Relaxed structures: TiSnS4

In TiSnS4 at 1.5 GPa, every S atom was replaced by Se or Te. Each began in the structure of TiSnS4, and the atoms and the lattice relaxed at 1.5 GPa within its symmetry.

TiSnSe4 (P3m1), at 1.5 GPa, relaxed in PBE+D3(BJ) (GPAW):
{"group": "P3m1", "cell": {"a": 3.653, "c": 11.651}, "sites": [["Se", "1a", 0, 0, 0.7642], ["Se", "1b", "1/3", "2/3", 0.0001], ["Se", "1b", "1/3", "2/3", 0.4818], ["Se", "1c", "2/3", "1/3", 0.2533], ["Sn", "1c", "2/3", "1/3", 0.6234], ["Ti", "1a", 0, 0, 0.1272]]}

TiSnTe4 (P3m1), at 1.5 GPa, relaxed in PBE+D3(BJ) (GPAW):
{"group": "P3m1", "cell": {"a": 3.885, "c": 12.49}, "sites": [["Sn", "1c", "2/3", "1/3", 0.6231], ["Te", "1a", 0, 0, 0.7696], ["Te", "1b", "1/3", "2/3", 0.4743], ["Te", "1b", "1/3", "2/3", 0.9972], ["Te", "1c", "2/3", "1/3", 0.2579], ["Ti", "1a", 0, 0, 0.128]]}
